Relaxed structures from a DFT study of Sb on Se's site in MoSe2 (P63/mmc)

They can include metastable forms and reference structures, such as a clean host or a free molecule. Learned potentials proposed many of the starting structures, and made any amorphous part.

A periodic cell (Mo18SbSe35, charge -1), relaxed in r2SCAN+rVV10:
54
Lattice="9.916 0 0 4.958 8.5875 0 0 0 13.0926" pbc="T T T"
Se 1.652 0.956 1.612
Se 4.96 0.952 1.608
Se 8.27 0.956 1.612
Se 3.308 3.815 1.608
Se 6.614 3.814 1.607
Se 9.92 3.811 1.611
Se 4.96 6.678 1.607
Se 8.266 6.677 1.607
Se 11.571 6.678 1.608
Mo 3.305 1.902 3.267
Mo 6.607 1.903 3.266
Mo 9.914 1.902 3.278
Mo 4.957 4.766 3.264
Mo 8.261 4.764 3.265
Mo 11.568 4.765 3.267
Mo 6.609 7.626 3.265
Mo 9.914 7.627 3.268
Mo 13.219 7.625 3.265
Se 1.66 0.949 4.93
Se 8.26 0.949 4.931
Se 4.961 0.951 4.928
Se 3.312 3.816 4.926
Se 6.611 3.816 4.926
Se 9.919 3.819 4.929
Se 4.961 6.675 4.926
Se 8.267 6.677 4.925
Se 11.572 6.678 4.927
Sb 9.921 1.906 7.89
Se 3.303 1.903 8.169
Se 6.611 1.906 8.168
Se 4.955 4.766 8.167
Se 8.257 4.771 8.179
Se 11.567 4.768 8.171
Se 6.61 7.622 8.178
Se 9.913 7.628 8.188
Se 13.221 7.628 8.17
Mo 1.678 0.941 9.836
Mo 8.254 0.947 9.834
Mo 4.965 0.961 9.837
Mo 3.315 3.819 9.825
Mo 6.605 3.82 9.827
Mo 9.92 3.845 9.837
Mo 4.96 6.67 9.827
Mo 8.264 6.678 9.844
Mo 11.579 6.679 9.838
Se 9.918 1.906 11.446
Se 3.31 1.912 11.489
Se 6.608 1.913 11.49
Se 4.953 4.763 11.487
Se 8.249 4.763 11.491
Se 11.58 4.767 11.489
Se 6.599 7.618 11.491
Se 9.918 7.63 11.489
Se 13.228 7.623 11.491

A periodic cell (Mo18SbSe35, charge +1), relaxed in r2SCAN+rVV10:
54
Lattice="9.916 0 0 4.958 8.5875 0 0 0 13.0926" pbc="T T T"
Se 1.659 0.949 1.674
Se 8.263 0.949 1.676
Se 4.961 0.951 1.68
Se 3.309 3.813 1.681
Se 6.612 3.811 1.679
Se 9.919 3.817 1.672
Se 4.96 6.673 1.68
Se 8.266 6.676 1.678
Se 11.571 6.676 1.68
Mo 3.305 1.901 3.343
Mo 6.609 1.901 3.344
Mo 9.916 1.904 3.329
Mo 4.957 4.764 3.344
Mo 8.261 4.763 3.339
Mo 11.566 4.765 3.343
Mo 6.608 7.627 3.339
Mo 9.914 7.628 3.342
Mo 13.219 7.627 3.344
Se 1.646 0.958 4.982
Se 4.961 0.954 4.99
Se 8.279 0.961 4.986
Se 3.31 3.817 4.988
Se 6.615 3.816 4.989
Se 9.917 3.807 4.981
Se 4.962 6.679 4.988
Se 8.265 6.679 4.988
Se 11.571 6.68 4.989
Sb 9.918 1.905 7.854
Se 3.313 1.902 8.109
Se 6.597 1.9 8.108
Se 4.954 4.763 8.115
Se 8.251 4.773 8.121
Se 11.573 4.773 8.112
Se 6.611 7.615 8.119
Se 9.914 7.628 8.131
Se 13.213 7.618 8.109
Mo 8.252 0.946 9.745
Mo 1.687 0.939 9.752
Mo 4.963 0.963 9.767
Mo 3.313 3.815 9.755
Mo 6.606 3.81 9.754
Mo 9.922 3.855 9.755
Mo 4.954 6.676 9.753
Mo 8.266 6.679 9.769
Mo 11.58 6.678 9.767
Se 3.308 1.911 11.425
Se 6.612 1.912 11.423
Se 9.92 1.908 11.363
Se 4.954 4.766 11.413
Se 8.251 4.767 11.423
Se 11.578 4.769 11.425
Se 6.603 7.622 11.421
Se 9.917 7.631 11.425
Se 13.229 7.628 11.422

A periodic cell (Mo18SbSe35, charge +1, atomic moments summing to 1.8 μB), relaxed in r2SCAN+rVV10:
54
Lattice="9.916 0 0 4.958 8.5875 0 0 0 13.0926" pbc="T T T"
Se 1.656 0.954 1.617
Se 4.96 0.951 1.617
Se 8.268 0.954 1.618
Se 3.306 3.815 1.617
Se 6.619 3.815 1.615
Se 9.92 3.811 1.618
Se 4.961 6.678 1.615
Se 8.267 6.677 1.615
Se 11.573 6.677 1.616
Mo 3.303 1.904 3.273
Mo 6.606 1.903 3.27
Mo 9.914 1.9 3.276
Mo 4.957 4.764 3.268
Mo 8.26 4.765 3.272
Mo 11.567 4.765 3.273
Mo 6.608 7.625 3.269
Mo 9.914 7.626 3.272
Mo 13.218 7.626 3.272
Se 1.656 0.951 4.925
Se 4.962 0.953 4.928
Se 8.264 0.953 4.927
Se 3.313 3.82 4.926
Se 6.611 3.817 4.926
Se 9.918 3.816 4.925
Se 4.962 6.676 4.925
Se 8.266 6.679 4.927
Se 11.572 6.68 4.928
Sb 9.913 1.899 7.842
Se 3.304 1.911 8.171
Se 6.601 1.901 8.159
Se 4.954 4.767 8.18
Se 8.267 4.756 8.183
Se 11.572 4.761 8.167
Se 6.604 7.639 8.185
Se 9.91 7.622 8.187
Se 13.213 7.629 8.164
Mo 1.685 0.975 9.846
Mo 4.965 0.957 9.832
Mo 8.256 0.959 9.819
Mo 3.296 3.819 9.829
Mo 6.615 3.805 9.821
Mo 9.946 3.813 9.841
Mo 4.948 6.685 9.822
Mo 8.261 6.678 9.839
Mo 11.581 6.677 9.834
Se 3.319 1.91 11.496
Se 6.605 1.906 11.486
Se 9.914 1.898 11.457
Se 4.958 4.766 11.473
Se 8.263 4.756 11.48
Se 11.572 4.769 11.495
Se 6.599 7.634 11.485
Se 9.913 7.624 11.479
Se 13.222 7.631 11.482

A periodic cell (Mo18SbSe35, atomic moments summing to 0.9 μB), relaxed in r2SCAN+rVV10:
54
Lattice="9.916 0 0 4.958 8.5875 0 0 0 13.0926" pbc="T T T"
Se 4.963 0.949 1.625
Se 8.27 0.95 1.627
Se 1.657 0.95 1.626
Se 3.312 3.811 1.626
Se 6.616 3.809 1.624
Se 9.922 3.81 1.624
Se 4.963 6.673 1.625
Se 8.268 6.674 1.624
Se 11.574 6.674 1.625
Mo 3.307 1.899 3.286
Mo 6.609 1.899 3.286
Mo 9.916 1.9 3.288
Mo 4.959 4.761 3.284
Mo 8.263 4.761 3.283
Mo 11.569 4.762 3.285
Mo 6.61 7.623 3.283
Mo 9.915 7.625 3.285
Mo 13.221 7.623 3.285
Se 1.657 0.951 4.94
Se 4.963 0.95 4.941
Se 8.27 0.952 4.942
Se 3.313 3.815 4.939
Se 6.615 3.814 4.939
Se 9.92 3.813 4.939
Se 4.964 6.674 4.939
Se 8.268 6.676 4.939
Se 11.573 6.677 4.94
Sb 9.91 1.897 7.886
Se 3.299 1.895 8.16
Se 6.594 1.894 8.158
Se 4.945 4.755 8.166
Se 8.245 4.761 8.174
Se 11.561 4.76 8.164
Se 6.6 7.611 8.172
Se 9.904 7.619 8.182
Se 13.207 7.614 8.159
Mo 1.676 0.934 9.82
Mo 8.249 0.94 9.81
Mo 4.956 0.954 9.825
Mo 3.304 3.808 9.814
Mo 6.598 3.803 9.813
Mo 9.914 3.843 9.823
Mo 4.947 6.667 9.813
Mo 8.257 6.67 9.83
Mo 11.571 6.671 9.826
Se 9.911 1.899 11.428
Se 3.301 1.902 11.482
Se 6.604 1.902 11.477
Se 4.945 4.756 11.47
Se 8.24 4.756 11.48
Se 11.571 4.761 11.481
Se 6.592 7.612 11.478
Se 9.908 7.622 11.479
Se 13.219 7.622 11.476

A periodic cell (Mo38SbSe75, charge +1), relaxed in r2SCAN+rVV10:
114
Lattice="-11.5687 -8.5875 0 -13.2214 5.725 0 -6.6107 0 -13.0926" pbc="T T T"
Se -16.524 -7.632 -11.475
Se -24.789 -4.768 -11.478
Se -21.484 -4.767 -11.475
Se -18.179 -4.766 -11.475
Se -14.871 -4.767 -11.475
Se -26.441 -1.905 -11.476
Se -23.137 -1.905 -11.476
Se -19.833 -1.906 -11.474
Se -16.526 -1.905 -11.475
Se -13.22 -1.905 -11.477
Se -9.915 -1.906 -11.476
Se -24.789 0.957 -11.476
Se -21.484 0.957 -11.474
Se -18.18 0.955 -11.475
Se -14.873 0.957 -11.479
Se -11.568 0.958 -11.479
Se -8.263 0.956 -11.478
Se -19.831 3.818 -11.475
Se -16.526 3.818 -11.475
Mo -18.18 -6.678 -9.816
Mo -14.872 -6.676 -9.814
Mo -26.443 -3.816 -9.816
Mo -23.139 -3.815 -9.815
Mo -19.834 -3.814 -9.813
Mo -16.525 -3.814 -9.814
Mo -13.221 -3.814 -9.815
Mo -24.79 -0.953 -9.815
Mo -21.486 -0.952 -9.814
Mo -18.181 -0.953 -9.814
Mo -14.875 -0.952 -9.817
Mo -11.57 -0.952 -9.817
Mo -8.264 -0.954 -9.815
Mo -23.14 1.911 -9.815
Mo -19.833 1.91 -9.813
Mo -16.527 1.909 -9.816
Mo -13.223 1.909 -9.818
Mo -9.918 1.91 -9.816
Mo -18.18 4.771 -9.814
Se -16.529 -7.631 -8.163
Se -21.489 -4.769 -8.159
Se -18.179 -4.771 -8.163
Se -14.872 -4.768 -8.159
Se -11.571 -4.769 -8.159
Se -26.443 -1.908 -8.16
Se -23.14 -1.908 -8.159
Se -19.835 -1.906 -8.158
Se -16.526 -1.906 -8.16
Se -13.222 -1.905 -8.159
Se -9.919 -1.907 -8.16
Se -21.488 0.956 -8.159
Se -18.18 0.955 -8.159
Se -14.875 0.955 -8.161
Se -11.573 0.955 -8.161
Se -8.264 0.957 -8.165
Se -19.834 3.816 -8.159
Se -16.527 3.816 -8.16
Se -13.224 3.816 -8.161
Sb -18.183 -6.681 -5.211
Se -14.859 -6.674 -4.956
Se -11.568 -6.675 -4.95
Se -23.153 -3.809 -4.952
Se -19.844 -3.804 -4.956
Se -16.515 -3.805 -4.955
Se -13.208 -3.807 -4.952
Se -8.269 -0.969 -4.955
Se -4.953 -0.973 -4.957
Se -19.832 1.891 -4.952
Se -9.934 1.913 -4.953
Se -9.915 -3.817 -4.95
Se -21.489 -0.953 -4.949
Se -18.177 -0.962 -4.946
Se -14.868 -0.952 -4.947
Se -11.565 -0.949 -4.945
Se -16.525 1.9 -4.948
Se -13.226 1.911 -4.948
Se -14.881 4.773 -4.947
Mo -13.218 -7.628 -3.293
Mo -21.5 -4.761 -3.305
Mo -14.86 -4.762 -3.306
Mo -11.566 -4.77 -3.293
Mo -8.266 -4.773 -3.294
Mo -18.182 -4.739 -3.307
Mo -23.142 -1.905 -3.294
Mo -19.839 -1.906 -3.293
Mo -16.518 -1.906 -3.292
Mo -13.216 -1.904 -3.292
Mo -9.917 -1.916 -3.291
Mo -6.61 -1.926 -3.306
Mo -18.179 0.944 -3.295
Mo -8.295 0.935 -3.302
Mo -4.932 0.936 -3.308
Mo -14.873 0.954 -3.291
Mo -11.577 0.96 -3.291
Mo -16.528 3.806 -3.293
Mo -13.231 3.821 -3.294
Se -6.613 1.906 -1.697
Se -14.872 -6.668 -1.641
Se -11.57 -6.678 -1.634
Se -23.145 -3.815 -1.638
Se -19.849 -3.818 -1.641
Se -16.516 -3.819 -1.641
Se -13.221 -3.816 -1.637
Se -9.917 -3.821 -1.632
Se -6.612 -3.823 -1.639
Se -21.49 -0.955 -1.634
Se -18.18 -0.961 -1.635
Se -14.871 -0.954 -1.632
Se -11.567 -0.952 -1.633
Se -8.258 -0.97 -1.639
Se -4.967 -0.969 -1.641
Se -16.531 1.901 -1.634
Se -13.228 1.913 -1.632
Se -9.927 1.92 -1.639
Se -14.882 4.772 -1.635

A periodic cell (Mo38SbSe75, atomic moments summing to 0.9 μB), relaxed in r2SCAN+rVV10:
114
Lattice="-11.5687 -8.5875 0 -13.2214 5.725 0 -6.6107 0 -13.0926" pbc="T T T"
Se -16.526 -7.632 -11.478
Se -24.79 -4.769 -11.481
Se -21.486 -4.769 -11.48
Se -18.179 -4.769 -11.479
Se -14.872 -4.768 -11.48
Se -26.441 -1.907 -11.48
Se -23.137 -1.906 -11.479
Se -19.833 -1.905 -11.48
Se -16.526 -1.905 -11.48
Se -13.221 -1.905 -11.48
Se -9.916 -1.907 -11.48
Se -24.789 0.956 -11.479
Se -21.485 0.956 -11.478
Se -18.179 0.956 -11.479
Se -14.873 0.956 -11.481
Se -11.569 0.957 -11.481
Se -8.262 0.956 -11.479
Se -19.832 3.817 -11.48
Se -16.526 3.817 -11.48
Mo -18.179 -6.677 -9.815
Mo -14.871 -6.675 -9.82
Mo -26.442 -3.815 -9.819
Mo -23.138 -3.814 -9.819
Mo -19.834 -3.813 -9.82
Mo -16.524 -3.812 -9.821
Mo -13.219 -3.813 -9.818
Mo -24.789 -0.952 -9.818
Mo -21.485 -0.952 -9.817
Mo -18.18 -0.952 -9.818
Mo -14.874 -0.951 -9.819
Mo -11.569 -0.951 -9.819
Mo -8.263 -0.954 -9.82
Mo -23.138 1.911 -9.818
Mo -19.832 1.909 -9.818
Mo -16.526 1.91 -9.818
Mo -13.222 1.911 -9.819
Mo -9.918 1.911 -9.82
Mo -18.179 4.77 -9.82
Se -16.524 -7.634 -8.164
Se -21.487 -4.769 -8.161
Se -18.18 -4.765 -8.165
Se -14.873 -4.768 -8.16
Se -11.57 -4.769 -8.159
Se -26.443 -1.908 -8.16
Se -23.139 -1.907 -8.159
Se -19.833 -1.907 -8.159
Se -16.527 -1.906 -8.16
Se -13.222 -1.906 -8.159
Se -9.918 -1.907 -8.16
Se -21.486 0.955 -8.159
Se -18.18 0.955 -8.159
Se -14.874 0.955 -8.16
Se -11.571 0.956 -8.16
Se -8.266 0.955 -8.164
Se -19.833 3.816 -8.161
Se -16.527 3.817 -8.16
Se -13.223 3.818 -8.159
Sb -18.187 -6.681 -5.201
Se -14.877 -6.679 -4.937
Se -11.579 -6.679 -4.936
Se -23.158 -3.814 -4.936
Se -19.85 -3.815 -4.938
Se -16.529 -3.816 -4.936
Se -13.22 -3.813 -4.937
Se -9.921 -3.82 -4.936
Se -21.496 -0.96 -4.935
Se -18.187 -0.967 -4.931
Se -14.878 -0.957 -4.934
Se -11.571 -0.952 -4.931
Se -8.271 -0.967 -4.936
Se -4.967 -0.971 -4.938
Se -19.84 1.891 -4.936
Se -16.537 1.9 -4.934
Se -13.233 1.909 -4.933
Se -9.933 1.911 -4.935
Se -14.891 4.771 -4.932
Mo -13.227 -7.633 -3.275
Mo -21.51 -4.765 -3.282
Mo -14.869 -4.767 -3.286
Mo -11.573 -4.773 -3.278
Mo -8.275 -4.781 -3.277
Mo -18.191 -4.748 -3.279
Mo -23.152 -1.909 -3.278
Mo -19.848 -1.912 -3.274
Mo -16.527 -1.91 -3.274
Mo -13.224 -1.908 -3.277
Mo -9.925 -1.919 -3.273
Mo -6.62 -1.931 -3.283
Mo -18.188 0.939 -3.278
Mo -14.883 0.95 -3.277
Mo -8.304 0.931 -3.274
Mo -4.946 0.932 -3.28
Mo -11.586 0.955 -3.273
Mo -16.538 3.802 -3.274
Mo -13.24 3.818 -3.278
Se -6.622 1.903 -1.667
Se -14.879 -6.673 -1.621
Se -11.579 -6.679 -1.618
Se -23.156 -3.817 -1.619
Se -19.856 -3.821 -1.618
Se -16.525 -3.82 -1.621
Se -13.225 -3.817 -1.621
Se -9.923 -3.824 -1.616
Se -6.62 -3.83 -1.619
Se -21.498 -0.96 -1.618
Se -18.188 -0.965 -1.619
Se -14.877 -0.957 -1.618
Se -11.573 -0.954 -1.618
Se -8.267 -0.972 -1.616
Se -4.974 -0.972 -1.618
Se -16.538 1.897 -1.618
Se -13.236 1.91 -1.618
Se -9.935 1.916 -1.617
Se -14.891 4.77 -1.619

A periodic cell (Mo38SbSe75, charge -1), relaxed in r2SCAN+rVV10:
114
Lattice="-11.5687 -8.5875 0 -13.2214 5.725 0 -6.6107 0 -13.0926" pbc="T T T"
Se -16.529 -7.635 -11.482
Se -24.792 -4.773 -11.483
Se -21.488 -4.772 -11.485
Se -18.181 -4.774 -11.482
Se -14.874 -4.771 -11.484
Se -26.442 -1.91 -11.483
Se -23.139 -1.909 -11.481
Se -19.834 -1.908 -11.483
Se -16.528 -1.908 -11.483
Se -13.223 -1.909 -11.481
Se -9.919 -1.911 -11.483
Se -24.791 0.953 -11.481
Se -21.487 0.952 -11.481
Se -18.18 0.952 -11.481
Se -14.875 0.953 -11.483
Se -11.572 0.953 -11.484
Se -8.263 0.953 -11.482
Se -19.834 3.813 -11.484
Se -16.527 3.813 -11.483
Mo -18.18 -6.68 -9.816
Mo -14.872 -6.678 -9.826
Mo -26.444 -3.818 -9.821
Mo -23.14 -3.817 -9.822
Mo -19.836 -3.816 -9.826
Mo -16.525 -3.816 -9.826
Mo -13.221 -3.817 -9.821
Mo -24.791 -0.955 -9.82
Mo -21.486 -0.955 -9.82
Mo -18.181 -0.956 -9.82
Mo -14.875 -0.954 -9.821
Mo -11.57 -0.954 -9.821
Mo -8.265 -0.958 -9.825
Mo -23.139 1.907 -9.82
Mo -19.833 1.906 -9.821
Mo -16.527 1.907 -9.821
Mo -13.223 1.908 -9.821
Mo -9.919 1.909 -9.826
Mo -18.18 4.766 -9.826
Se -16.521 -7.639 -8.166
Se -21.487 -4.772 -8.161
Se -18.181 -4.764 -8.166
Se -14.875 -4.771 -8.161
Se -11.57 -4.772 -8.159
Se -26.444 -1.91 -8.16
Se -23.139 -1.91 -8.159
Se -19.833 -1.911 -8.16
Se -16.528 -1.91 -8.16
Se -13.222 -1.909 -8.16
Se -9.917 -1.909 -8.16
Se -8.271 0.949 -8.165
Se -21.486 0.953 -8.159
Se -18.18 0.952 -8.159
Se -14.875 0.953 -8.159
Se -11.57 0.954 -8.161
Se -19.833 3.814 -8.161
Se -16.528 3.815 -8.161
Se -13.223 3.816 -8.159
Sb -18.179 -6.678 -5.189
Se -14.875 -6.676 -4.921
Se -11.572 -6.675 -4.924
Se -23.147 -3.812 -4.923
Se -19.837 -3.818 -4.922
Se -16.524 -3.817 -4.921
Se -13.214 -3.811 -4.924
Se -9.911 -3.815 -4.924
Se -21.486 -0.959 -4.923
Se -18.179 -0.964 -4.918
Se -14.87 -0.955 -4.922
Se -8.261 -0.956 -4.921
Se -4.961 -0.959 -4.921
Se -11.561 -0.948 -4.919
Se -19.832 1.899 -4.922
Se -16.53 1.906 -4.922
Se -13.223 1.913 -4.922
Se -9.918 1.913 -4.92
Se -14.884 4.775 -4.918
Mo -13.218 -7.629 -3.258
Mo -21.499 -4.763 -3.264
Mo -14.861 -4.762 -3.265
Mo -11.563 -4.768 -3.264
Mo -8.265 -4.778 -3.263
Mo -18.179 -4.744 -3.253
Mo -23.143 -1.905 -3.264
Mo -19.838 -1.908 -3.258
Mo -16.518 -1.906 -3.257
Mo -13.215 -1.904 -3.263
Mo -9.916 -1.914 -3.258
Mo -6.612 -1.925 -3.263
Mo -18.18 0.945 -3.263
Mo -8.29 0.939 -3.252
Mo -4.935 0.94 -3.253
Mo -14.875 0.954 -3.263
Mo -11.576 0.959 -3.257
Mo -16.53 3.808 -3.258
Mo -13.23 3.821 -3.263
Se -14.866 -6.667 -1.599
Se -11.569 -6.674 -1.602
Se -23.147 -3.812 -1.603
Se -19.847 -3.815 -1.598
Se -16.513 -3.814 -1.599
Se -13.214 -3.812 -1.604
Se -9.913 -3.819 -1.602
Se -6.611 -3.826 -1.603
Se -21.489 -0.956 -1.602
Se -18.179 -0.96 -1.603
Se -14.866 -0.952 -1.603
Se -11.564 -0.95 -1.603
Se -8.259 -0.968 -1.597
Se -4.964 -0.968 -1.597
Se -16.528 1.902 -1.603
Se -13.227 1.914 -1.603
Se -9.926 1.92 -1.598
Se -6.612 1.908 -1.64
Se -14.88 4.775 -1.603

A periodic cell (Mo18SbSe35, charge +1), relaxed in HSE06:
54
Lattice="9.916 0 0 4.958 8.5875 0 0 0 13.0926" pbc="T T T"
Se 1.658 0.948 1.695
Se 8.262 0.948 1.698
Se 4.96 0.95 1.701
Se 3.308 3.812 1.703
Se 6.61 3.81 1.701
Se 9.918 3.816 1.693
Se 4.958 6.672 1.701
Se 8.265 6.675 1.7
Se 11.57 6.675 1.702
Mo 3.305 1.901 3.343
Mo 6.609 1.902 3.344
Mo 9.916 1.904 3.329
Mo 4.957 4.764 3.344
Mo 8.261 4.764 3.339
Mo 11.566 4.765 3.343
Mo 6.608 7.627 3.339
Mo 9.914 7.628 3.342
Mo 13.219 7.627 3.344
Se 1.645 0.957 4.961
Se 4.959 0.953 4.969
Se 8.277 0.96 4.964
Se 3.308 3.816 4.966
Se 6.614 3.815 4.967
Se 9.916 3.806 4.96
Se 4.96 6.679 4.967
Se 8.264 6.678 4.966
Se 11.569 6.679 4.968
Sb 9.92 1.906 7.875
Se 3.314 1.903 8.131
Se 6.598 1.901 8.13
Se 4.956 4.764 8.136
Se 8.253 4.774 8.143
Se 11.574 4.774 8.134
Se 6.613 7.616 8.141
Se 13.214 7.619 8.131
Se 9.915 7.629 8.152
Mo 8.252 0.946 9.745
Mo 1.686 0.938 9.752
Mo 4.963 0.963 9.767
Mo 3.312 3.815 9.755
Mo 6.606 3.809 9.754
Mo 9.921 3.855 9.755
Mo 4.954 6.675 9.753
Mo 8.266 6.679 9.769
Mo 11.58 6.677 9.767
Se 9.921 1.909 11.341
Se 3.31 1.912 11.404
Se 6.614 1.913 11.401
Se 4.955 4.767 11.391
Se 8.252 4.768 11.401
Se 11.579 4.77 11.403
Se 6.604 7.623 11.4
Se 9.918 7.633 11.403
Se 13.231 7.63 11.4

A periodic cell (Mo18SbSe35, net moment 1 μB), relaxed in HSE06:
54
Lattice="9.916 0 0 4.958 8.5875 0 0 0 13.0926" pbc="T T T"
Se 1.656 0.949 1.648
Se 4.962 0.948 1.647
Se 8.269 0.949 1.649
Se 3.31 3.81 1.647
Se 6.614 3.808 1.646
Se 9.921 3.809 1.646
Se 4.962 6.672 1.646
Se 8.267 6.673 1.646
Se 11.572 6.673 1.647
Mo 3.307 1.899 3.286
Mo 6.609 1.899 3.286
Mo 9.916 1.9 3.288
Mo 4.959 4.762 3.284
Mo 8.263 4.761 3.283
Mo 11.569 4.762 3.285
Mo 6.61 7.623 3.283
Mo 9.915 7.625 3.285
Mo 13.221 7.623 3.285
Se 1.655 0.95 4.919
Se 4.962 0.949 4.92
Se 8.269 0.951 4.92
Se 3.312 3.814 4.918
Se 6.614 3.813 4.918
Se 9.919 3.812 4.917
Se 4.962 6.673 4.918
Se 8.267 6.675 4.917
Se 11.572 6.676 4.919
Sb 9.912 1.898 7.907
Se 3.3 1.896 8.182
Se 6.596 1.895 8.179
Se 4.947 4.756 8.187
Se 8.246 4.762 8.195
Se 11.563 4.761 8.186
Se 6.601 7.612 8.193
Se 9.905 7.62 8.203
Se 13.209 7.615 8.18
Mo 1.676 0.933 9.82
Mo 8.248 0.94 9.81
Mo 4.956 0.953 9.825
Mo 3.304 3.807 9.814
Mo 6.598 3.803 9.813
Mo 9.914 3.842 9.823
Mo 4.946 6.667 9.813
Mo 8.257 6.67 9.83
Mo 11.571 6.671 9.826
Se 9.913 1.9 11.406
Se 4.946 4.757 11.448
Se 3.303 1.903 11.46
Se 6.606 1.903 11.455
Se 8.242 4.758 11.458
Se 11.572 4.762 11.46
Se 6.593 7.613 11.457
Se 9.909 7.623 11.457
Se 13.22 7.623 11.454

A periodic cell (Mo18SbSe35, charge -1), relaxed in HSE06:
54
Lattice="9.916 0 0 4.958 8.5875 0 0 0 13.0926" pbc="T T T"
Se 1.651 0.955 1.633
Se 4.959 0.951 1.629
Se 8.268 0.955 1.633
Se 3.307 3.814 1.63
Se 6.613 3.813 1.628
Se 9.919 3.81 1.633
Se 4.959 6.677 1.629
Se 8.265 6.676 1.629
Se 11.569 6.677 1.629
Mo 3.305 1.903 3.267
Mo 6.607 1.903 3.266
Mo 9.914 1.902 3.278
Mo 4.958 4.766 3.264
Mo 8.261 4.765 3.265
Mo 11.568 4.765 3.267
Mo 6.609 7.626 3.265
Mo 9.914 7.627 3.268
Mo 13.219 7.625 3.265
Se 1.658 0.948 4.909
Se 8.259 0.948 4.909
Se 4.96 0.95 4.906
Se 3.311 3.815 4.905
Se 6.61 3.815 4.904
Se 9.917 3.818 4.907
Se 4.96 6.674 4.904
Se 8.266 6.676 4.904
Se 11.57 6.677 4.906
Sb 9.923 1.907 7.912
Se 3.305 1.904 8.191
Se 6.612 1.907 8.189
Se 4.957 4.767 8.188
Se 8.259 4.771 8.2
Se 11.568 4.769 8.193
Se 6.612 7.622 8.2
Se 9.915 7.63 8.21
Se 13.222 7.629 8.191
Mo 1.678 0.941 9.836
Mo 8.253 0.947 9.834
Mo 4.965 0.961 9.837
Mo 3.315 3.819 9.825
Mo 6.605 3.82 9.827
Mo 9.92 3.844 9.837
Mo 4.96 6.669 9.827
Mo 8.263 6.678 9.844
Mo 11.579 6.679 9.838
Se 9.92 1.907 11.425
Se 3.311 1.913 11.467
Se 6.609 1.914 11.469
Se 4.954 4.764 11.466
Se 8.25 4.764 11.469
Se 11.581 4.768 11.467
Se 6.6 7.619 11.47
Se 9.919 7.632 11.468
Se 13.229 7.625 11.469

A periodic cell (Mo18SbSe35, charge +1, net moment 2 μB), relaxed in HSE06:
54
Lattice="9.916 0 0 4.958 8.5875 0 0 0 13.0926" pbc="T T T"
Se 4.96 0.95 1.638
Se 1.655 0.952 1.638
Se 8.267 0.952 1.638
Se 3.307 3.814 1.637
Se 6.616 3.813 1.635
Se 9.919 3.811 1.637
Se 4.961 6.676 1.636
Se 8.267 6.676 1.636
Se 11.571 6.676 1.637
Mo 3.304 1.903 3.272
Mo 6.607 1.903 3.27
Mo 9.914 1.901 3.275
Mo 4.957 4.764 3.269
Mo 8.26 4.765 3.27
Mo 11.568 4.765 3.271
Mo 6.608 7.625 3.269
Mo 9.914 7.627 3.272
Mo 13.219 7.625 3.27
Se 1.655 0.95 4.9
Se 4.96 0.953 4.904
Se 8.262 0.951 4.9
Se 3.31 3.818 4.904
Se 6.611 3.817 4.903
Se 9.917 3.817 4.9
Se 4.961 6.676 4.903
Se 8.265 6.678 4.905
Se 11.571 6.679 4.905
Sb 9.904 1.894 7.869
Se 3.306 1.912 8.19
Se 6.597 1.898 8.176
Se 4.957 4.766 8.201
Se 8.272 4.755 8.204
Se 11.574 4.761 8.188
Se 6.606 7.642 8.203
Se 9.909 7.622 8.204
Se 13.21 7.626 8.179
Mo 4.963 0.956 9.832
Mo 8.256 0.959 9.816
Mo 3.296 3.816 9.831
Mo 6.617 3.797 9.821
Mo 4.944 6.689 9.821
Mo 8.258 6.677 9.837
Mo 11.579 6.677 9.832
Mo 1.687 0.981 9.852
Mo 9.954 3.815 9.851
Se 9.914 1.901 11.446
Se 4.963 4.77 11.448
Se 3.323 1.912 11.482
Se 6.606 1.906 11.467
Se 8.264 4.76 11.465
Se 11.578 4.777 11.482
Se 6.601 7.636 11.468
Se 9.912 7.626 11.46
Se 13.222 7.633 11.464

A periodic cell (Mo18SbSe35, charge +1), relaxed in DD-RSH-CAM:
54
Lattice="9.916 0 0 4.958 8.5875 0 0 0 13.0926" pbc="T T T"
Se 1.658 0.948 1.694
Se 8.262 0.948 1.697
Se 4.96 0.95 1.7
Se 3.308 3.812 1.702
Se 6.611 3.81 1.7
Se 9.918 3.816 1.692
Se 4.959 6.673 1.7
Se 8.265 6.675 1.699
Se 11.57 6.675 1.701
Mo 3.305 1.901 3.343
Mo 6.609 1.901 3.344
Mo 9.916 1.904 3.329
Mo 4.957 4.764 3.344
Mo 8.261 4.763 3.339
Mo 11.566 4.765 3.343
Mo 6.608 7.627 3.339
Mo 9.914 7.628 3.342
Mo 13.219 7.627 3.344
Se 1.645 0.957 4.962
Se 4.959 0.953 4.969
Se 8.278 0.961 4.965
Se 3.308 3.816 4.967
Se 6.614 3.815 4.968
Se 9.916 3.806 4.961
Se 4.961 6.679 4.967
Se 8.264 6.678 4.967
Se 11.57 6.679 4.969
Sb 9.92 1.905 7.875
Se 3.314 1.903 8.13
Se 6.598 1.901 8.129
Se 4.956 4.764 8.136
Se 8.253 4.774 8.142
Se 11.574 4.773 8.133
Se 6.612 7.616 8.14
Se 13.214 7.619 8.13
Se 9.915 7.629 8.152
Mo 8.252 0.946 9.745
Mo 1.687 0.939 9.752
Mo 4.963 0.963 9.767
Mo 3.312 3.815 9.755
Mo 6.606 3.81 9.754
Mo 9.921 3.855 9.755
Mo 4.954 6.676 9.753
Mo 8.266 6.679 9.769
Mo 11.58 6.677 9.767
Se 9.921 1.909 11.342
Se 3.31 1.912 11.405
Se 6.613 1.913 11.402
Se 4.955 4.767 11.392
Se 8.252 4.768 11.402
Se 11.579 4.769 11.404
Se 6.604 7.623 11.401
Se 9.918 7.632 11.404
Se 13.231 7.629 11.401
